Relaxed structures from a DFT study of Sc on Zn's site in ZnO (P63mc)

They can include metastable forms and reference structures, such as a clean host or a free molecule. Learned potentials proposed many of the starting structures, and made any amorphous part.

A periodic cell (O36ScZn35, charge +1), relaxed in r2SCAN:
72
Lattice="9.7064 0 0 4.8532 8.406 0 0 0 10.4233" pbc="T T T"
Zn 3.289 1.877 0.003
Zn 6.433 1.877 0.002
Zn 8.071 4.711 0.007
Zn 11.36 4.706 0.003
Zn 6.5 7.429 0.004
Zn 12.932 7.43 0.003
Zn 9.716 7.476 0.004
O 3.229 1.866 1.97
O 6.479 1.864 1.971
O 9.707 1.866 1.974
O 4.856 4.67 1.967
O 8.096 4.661 1.974
O 11.321 4.661 1.971
O 6.47 7.477 1.972
O 9.706 7.469 1.974
O 12.946 7.477 1.972
Zn 1.644 0.917 2.648
Zn 4.852 0.929 2.609
Zn 8.061 0.916 2.65
Zn 3.242 3.737 2.609
Zn 6.465 3.734 2.611
Zn 4.852 6.53 2.612
Zn 8.089 6.535 2.614
Zn 11.321 6.535 2.608
Zn 9.708 3.761 2.651
O 1.62 0.943 4.605
O 4.863 0.936 4.577
O 8.111 0.944 4.606
O 3.249 3.742 4.578
O 6.479 3.738 4.58
O 9.718 3.731 4.608
O 4.861 6.541 4.581
O 8.097 6.54 4.583
O 11.334 6.543 4.577
Zn 3.258 1.88 5.201
Zn 6.474 1.875 5.207
Zn 4.865 4.675 5.211
Zn 8.089 4.676 5.208
Zn 11.349 4.681 5.203
Zn 6.478 7.467 5.208
Zn 9.718 7.477 5.204
Zn 12.952 7.468 5.207
Zn 9.722 1.875 5.259
O 3.248 1.876 7.18
O 6.464 1.874 7.184
O 4.856 4.669 7.189
O 8.079 4.671 7.186
O 11.34 4.673 7.182
O 6.47 7.46 7.186
O 9.709 7.47 7.179
O 12.945 7.461 7.185
O 9.712 1.869 7.262
Zn 1.66 0.913 7.757
Zn 4.853 0.926 7.798
Zn 8.056 0.915 7.756
Zn 3.244 3.737 7.813
Zn 6.464 3.735 7.815
Zn 9.71 3.779 7.756
Zn 4.852 6.529 7.812
Zn 8.094 6.538 7.798
Zn 11.319 6.538 7.8
O 1.653 0.921 9.777
O 4.86 0.926 9.778
O 8.063 0.917 9.776
O 3.239 3.735 9.796
O 6.488 3.735 9.796
O 9.716 3.768 9.777
O 4.861 6.55 9.794
O 8.107 6.545 9.777
O 11.322 6.543 9.78
Sc 9.706 1.865 10.392
Zn 4.866 4.675 10.418

A periodic cell (O70ScZn69, charge +1), relaxed in r2SCAN:
140
Lattice="9.7064 5.604 -5.2116 3.2355 11.208 5.2116 11.3242 -2.802 5.2116" pbc="T T T"
O 9.702 7.469 -3.254
O 8.096 4.675 -3.241
O 11.318 4.68 -3.236
Zn 6.472 3.732 -2.611
Zn 9.71 3.731 -2.594
Zn 8.057 6.52 -2.57
Zn 11.347 6.526 -2.571
O 1.647 0.915 -0.636
O 6.472 3.739 -0.637
O 9.707 3.745 -0.622
O 12.935 3.74 -0.628
O 16.161 3.732 -0.643
O 8.095 6.542 -0.618
O 11.329 6.547 -0.617
O 14.563 6.547 -0.634
O 9.718 9.339 -0.616
O 12.95 9.344 -0.628
O 11.335 12.138 -0.634
Zn 3.295 1.87 0.004
Zn 6.484 1.874 -0.004
Zn 9.704 1.877 -0.001
Zn 12.95 1.875 0.001
Zn 4.86 4.672 -0.005
Zn 8.085 4.668 0.011
Zn 11.325 4.674 0.012
Zn 14.548 4.682 -0.01
Zn 17.736 4.677 0.003
Zn 6.466 7.469 0.01
Zn 9.712 7.474 0.022
Zn 12.956 7.485 0.014
Zn 16.175 7.481 0.004
Zn 8.093 10.272 0.012
Zn 11.343 10.279 0.015
Zn 14.564 10.275 0.021
Zn 12.951 13.067 0.003
O 4.839 -0.929 1.972
O 3.223 1.87 1.97
O 6.462 1.872 1.973
O 9.691 1.877 1.981
O 12.952 1.877 1.983
O 16.184 1.871 1.968
O 1.613 4.656 1.97
O 4.848 4.667 1.97
O 8.079 4.67 1.981
O 11.322 4.672 1.985
O 14.566 4.676 1.968
O 17.803 4.672 1.971
O 6.465 7.464 1.981
O 9.705 7.471 1.99
O 12.946 7.478 1.988
O 16.185 7.477 1.983
O 19.419 7.459 1.976
O 8.089 10.27 1.985
O 11.331 10.275 1.988
O 14.561 10.275 1.998
O 17.793 10.268 1.985
O 9.715 13.078 1.967
O 12.951 13.079 1.982
O 16.172 13.075 1.985
Zn 4.851 0.935 2.601
Zn 8.073 0.94 2.6
Zn 14.571 0.94 2.601
Zn 11.319 0.977 2.553
Zn 3.242 3.738 2.611
Zn 6.462 3.737 2.611
Zn 9.697 3.748 2.605
Zn 16.174 3.737 2.6
Zn 12.948 3.752 2.599
Zn 4.85 6.529 2.61
Zn 8.084 6.535 2.608
Zn 11.329 6.543 2.609
Zn 14.565 6.542 2.604
Zn 17.792 6.541 2.618
Zn 21.033 6.562 2.642
Zn 6.477 9.326 2.605
Zn 9.713 9.341 2.609
Zn 12.944 9.342 2.627
Zn 16.177 9.342 2.629
Zn 19.408 9.337 2.609
Zn 8.106 12.139 2.599
Zn 11.33 12.145 2.604
Zn 14.562 12.139 2.63
Zn 17.791 12.137 2.605
Zn 16.174 14.939 2.609
O 9.674 -1.888 4.573
O 8.095 0.932 4.584
O 14.552 0.928 4.582
O 11.324 0.967 4.575
O 6.469 3.738 4.587
O 16.18 3.734 4.575
O 9.702 3.75 4.582
O 12.946 3.753 4.576
O 4.856 6.533 4.586
O 8.091 6.538 4.585
O 11.329 6.543 4.586
O 14.567 6.54 4.581
O 17.803 6.533 4.59
O 3.237 9.344 4.583
O 6.482 9.327 4.582
O 9.714 9.341 4.586
O 12.953 9.346 4.611
O 16.176 9.342 4.614
O 19.415 9.331 4.584
O 8.106 12.135 4.576
O 11.33 12.148 4.581
O 14.561 12.139 4.614
O 17.792 12.14 4.585
O 21.02 12.128 4.569
Sc 11.319 -0.937 5.168
Zn 9.673 1.914 5.221
Zn 12.974 1.917 5.215
Zn 8.078 4.679 5.218
Zn 11.322 4.679 5.207
Zn 14.571 4.678 5.208
Zn 6.475 7.455 5.219
Zn 9.706 7.471 5.206
Zn 12.949 7.469 5.204
Zn 16.184 7.465 5.211
Zn 4.877 10.219 5.221
Zn 8.097 10.266 5.207
Zn 11.325 10.283 5.203
Zn 14.563 10.276 5.243
Zn 17.807 10.276 5.213
Zn 21.037 10.256 5.201
Zn 22.626 13.02 5.214
Zn 19.409 13.072 5.2
O 11.322 4.654 7.184
O 14.559 4.66 7.185
O 9.7 7.468 7.185
O 12.939 7.455 7.189
O 16.178 7.454 7.193
O 11.308 10.281 7.189
O 17.807 10.278 7.195
O 14.557 10.273 7.263
Zn 12.943 3.73 7.812
Zn 11.312 6.522 7.799
Zn 14.556 6.522 7.811
Zn 9.688 9.335 7.799
Zn 12.899 9.316 7.763
Zn 16.212 9.314 7.765

A periodic cell (O36ScZn35, charge +1), relaxed in HSE06:
72
Lattice="9.7064 0 0 4.8532 8.406 0 0 0 10.4233" pbc="T T T"
Zn 3.285 1.879 0.006
Zn 6.434 1.877 0.006
Zn 8.069 4.706 0.006
Zn 11.36 4.704 0.006
Zn 6.495 7.433 0.005
Zn 12.933 7.432 0.005
Zn 9.713 7.474 0.001
O 3.231 1.865 1.975
O 6.483 1.865 1.974
O 9.71 1.867 1.955
O 4.857 4.67 1.964
O 8.099 4.663 1.974
O 11.322 4.663 1.975
O 6.473 7.479 1.973
O 9.71 7.471 1.971
O 12.947 7.479 1.974
Zn 1.644 0.919 2.648
Zn 4.856 0.929 2.606
Zn 8.067 0.918 2.649
Zn 3.244 3.738 2.604
Zn 6.468 3.737 2.604
Zn 9.709 3.761 2.648
Zn 4.856 6.531 2.604
Zn 8.094 6.537 2.606
Zn 11.324 6.538 2.605
O 1.617 0.941 4.607
O 4.861 0.937 4.577
O 8.104 0.941 4.608
O 3.245 3.74 4.577
O 6.478 3.74 4.577
O 9.714 3.729 4.608
O 4.862 6.539 4.577
O 8.096 6.54 4.577
O 11.332 6.54 4.577
Zn 3.253 1.879 5.204
Zn 6.47 1.879 5.204
Zn 4.862 4.673 5.207
Zn 8.086 4.677 5.205
Zn 11.344 4.678 5.204
Zn 6.478 7.464 5.205
Zn 9.715 7.475 5.199
Zn 12.952 7.463 5.204
Zn 9.715 1.871 5.252
O 3.245 1.872 7.185
O 6.468 1.872 7.186
O 4.858 4.67 7.188
O 8.087 4.672 7.186
O 11.335 4.672 7.186
O 6.474 7.465 7.186
O 9.71 7.471 7.178
O 12.947 7.463 7.185
O 9.709 1.866 7.26
Zn 1.655 0.915 7.767
Zn 4.856 0.927 7.799
Zn 8.058 0.913 7.765
Zn 3.244 3.738 7.809
Zn 6.47 3.738 7.809
Zn 9.711 3.772 7.767
Zn 4.857 6.532 7.809
Zn 8.097 6.539 7.798
Zn 11.322 6.539 7.8
O 1.64 0.93 9.792
O 4.859 0.928 9.783
O 8.077 0.925 9.792
O 3.237 3.735 9.793
O 6.486 3.734 9.794
O 9.716 3.753 9.792
O 4.861 6.549 9.794
O 8.102 6.543 9.781
O 11.324 6.542 9.783
Sc 9.709 1.867 10.39
Zn 4.862 4.673 10.414

A periodic cell (O36ScZn35, net moment 1 μB), relaxed in HSE06:
72
Lattice="9.7064 0 0 4.8532 8.406 0 0 0 10.4233" pbc="T T T"
Zn 3.284 1.877 0.004
Zn 6.435 1.877 0.004
Zn 8.07 4.707 0.005
Zn 11.358 4.703 0.004
Zn 6.496 7.433 0.004
Zn 12.933 7.432 0.005
Zn 9.715 7.475 0.002
O 9.71 1.868 1.945
O 3.23 1.866 1.972
O 6.484 1.866 1.972
O 4.858 4.67 1.963
O 8.101 4.663 1.972
O 11.322 4.662 1.972
O 6.473 7.482 1.971
O 9.711 7.472 1.972
O 12.95 7.481 1.973
Zn 1.644 0.92 2.649
Zn 4.856 0.932 2.606
Zn 8.067 0.919 2.65
Zn 3.245 3.739 2.605
Zn 6.469 3.739 2.605
Zn 4.857 6.531 2.606
Zn 8.094 6.538 2.606
Zn 11.326 6.537 2.605
Zn 9.71 3.762 2.65
O 1.614 0.941 4.607
O 4.859 0.937 4.577
O 8.103 0.94 4.607
O 3.243 3.739 4.577
O 6.477 3.739 4.577
O 9.713 3.727 4.608
O 4.86 6.539 4.578
O 8.094 6.54 4.578
O 11.331 6.539 4.577
Zn 3.251 1.878 5.204
Zn 6.469 1.878 5.206
Zn 4.861 4.673 5.205
Zn 8.086 4.677 5.205
Zn 11.342 4.677 5.206
Zn 6.477 7.464 5.206
Zn 9.714 7.475 5.198
Zn 12.95 7.463 5.205
Zn 9.713 1.87 5.255
O 3.245 1.872 7.184
O 6.469 1.872 7.186
O 4.859 4.67 7.185
O 8.087 4.673 7.186
O 11.336 4.671 7.187
O 6.475 7.465 7.186
O 9.712 7.472 7.177
O 12.947 7.464 7.187
O 9.711 1.866 7.263
Zn 1.655 0.914 7.769
Zn 4.856 0.927 7.799
Zn 8.058 0.913 7.769
Zn 3.246 3.738 7.809
Zn 6.469 3.738 7.81
Zn 9.71 3.772 7.767
Zn 4.857 6.53 7.808
Zn 8.098 6.54 7.799
Zn 11.322 6.539 7.8
O 1.627 0.936 9.794
O 4.858 0.928 9.782
O 8.089 0.932 9.796
O 3.235 3.733 9.793
O 6.487 3.732 9.793
O 9.714 3.738 9.794
O 8.104 6.543 9.78
O 11.323 6.542 9.782
O 4.86 6.551 9.793
Sc 9.709 1.865 10.391
Zn 4.862 4.673 10.413

A periodic cell (O36ScZn35, charge +1), relaxed in DD-RSH-CAM:
72
Lattice="9.7064 0 0 4.8532 8.406 0 0 0 10.4233" pbc="T T T"
Zn 3.284 1.878 0.005
Zn 6.435 1.877 0.005
Zn 8.069 4.705 0.005
Zn 11.359 4.704 0.005
Zn 6.493 7.433 0.004
Zn 12.933 7.433 0.005
Zn 9.713 7.474 -0.001
O 3.232 1.865 1.975
O 6.482 1.865 1.975
O 9.71 1.867 1.951
O 4.857 4.67 1.964
O 8.099 4.664 1.974
O 11.323 4.664 1.975
O 6.474 7.479 1.974
O 9.71 7.471 1.972
O 12.947 7.479 1.975
Zn 1.645 0.918 2.645
Zn 4.856 0.929 2.606
Zn 8.066 0.918 2.646
Zn 3.245 3.738 2.604
Zn 6.469 3.738 2.603
Zn 9.71 3.763 2.645
Zn 4.857 6.531 2.604
Zn 8.095 6.538 2.606
Zn 11.324 6.538 2.605
O 1.617 0.941 4.606
O 4.861 0.937 4.579
O 8.103 0.94 4.607
O 3.244 3.739 4.578
O 6.478 3.74 4.578
O 9.714 3.729 4.607
O 4.861 6.539 4.578
O 8.095 6.54 4.579
O 11.332 6.54 4.578
Zn 3.252 1.878 5.203
Zn 6.469 1.878 5.204
Zn 9.714 1.87 5.248
Zn 4.862 4.673 5.206
Zn 8.086 4.677 5.204
Zn 11.342 4.677 5.204
Zn 6.478 7.464 5.204
Zn 9.714 7.474 5.199
Zn 12.951 7.463 5.204
O 3.245 1.871 7.186
O 6.469 1.871 7.187
O 4.858 4.67 7.189
O 8.088 4.672 7.187
O 11.334 4.672 7.187
O 6.475 7.466 7.187
O 9.711 7.472 7.181
O 12.946 7.464 7.187
O 9.709 1.866 7.258
Zn 1.653 0.916 7.766
Zn 4.856 0.928 7.799
Zn 8.06 0.914 7.764
Zn 3.244 3.738 7.808
Zn 6.471 3.738 7.808
Zn 9.711 3.771 7.766
Zn 4.857 6.533 7.808
Zn 8.097 6.539 7.798
Zn 11.323 6.539 7.799
O 1.635 0.932 9.795
O 4.859 0.929 9.785
O 8.083 0.929 9.794
O 3.236 3.734 9.795
O 6.485 3.733 9.795
O 9.715 3.748 9.795
O 4.86 6.549 9.795
O 8.101 6.543 9.784
O 11.324 6.542 9.785
Sc 9.709 1.867 10.391
Zn 4.861 4.673 10.413

A periodic cell (O36ScZn35, net moment 1 μB), relaxed in DD-RSH-CAM:
72
Lattice="9.7064 0 0 4.8532 8.406 0 0 0 10.4233" pbc="T T T"
Zn 3.284 1.878 0.005
Zn 6.432 1.877 0.005
Zn 8.067 4.705 0.005
Zn 11.358 4.703 0.005
Zn 6.493 7.431 0.004
Zn 12.933 7.43 0.005
Zn 9.712 7.473 0.001
O 9.711 1.868 1.948
O 3.233 1.867 1.975
O 6.483 1.867 1.974
O 4.859 4.671 1.966
O 8.1 4.666 1.974
O 11.324 4.665 1.974
O 6.475 7.48 1.973
O 9.712 7.473 1.974
O 12.949 7.48 1.974
Zn 1.647 0.92 2.645
Zn 4.858 0.932 2.607
Zn 8.067 0.919 2.646
Zn 3.246 3.74 2.604
Zn 6.471 3.739 2.604
Zn 9.711 3.765 2.645
Zn 4.858 6.532 2.605
Zn 8.096 6.54 2.607
Zn 11.327 6.539 2.606
O 1.615 0.939 4.605
O 4.858 0.936 4.579
O 8.101 0.939 4.606
O 3.242 3.738 4.579
O 6.476 3.738 4.579
O 9.712 3.727 4.606
O 4.859 6.538 4.579
O 8.094 6.539 4.579
O 11.33 6.538 4.579
Zn 3.25 1.876 5.204
Zn 6.468 1.877 5.205
Zn 9.712 1.869 5.249
Zn 4.86 4.672 5.206
Zn 8.085 4.676 5.205
Zn 11.34 4.675 5.205
Zn 6.476 7.463 5.205
Zn 9.713 7.474 5.2
Zn 12.949 7.462 5.205
O 3.246 1.872 7.186
O 6.471 1.872 7.187
O 4.859 4.671 7.188
O 8.089 4.673 7.187
O 11.335 4.673 7.187
O 6.476 7.466 7.187
O 9.712 7.473 7.18
O 12.947 7.466 7.188
O 9.711 1.867 7.258
Zn 1.654 0.917 7.765
Zn 4.857 0.929 7.798
Zn 8.062 0.916 7.765
Zn 3.245 3.739 7.808
Zn 6.471 3.739 7.808
Zn 9.711 3.771 7.765
Zn 4.858 6.532 7.808
Zn 8.098 6.54 7.798
Zn 11.324 6.54 7.799
O 1.632 0.932 9.793
O 4.858 0.927 9.783
O 8.085 0.93 9.795
O 3.235 3.733 9.794
O 6.484 3.733 9.794
O 9.713 3.743 9.794
O 4.859 6.548 9.794
O 8.101 6.542 9.783
O 11.322 6.542 9.784
Sc 9.711 1.866 10.39
Zn 4.86 4.672 10.414
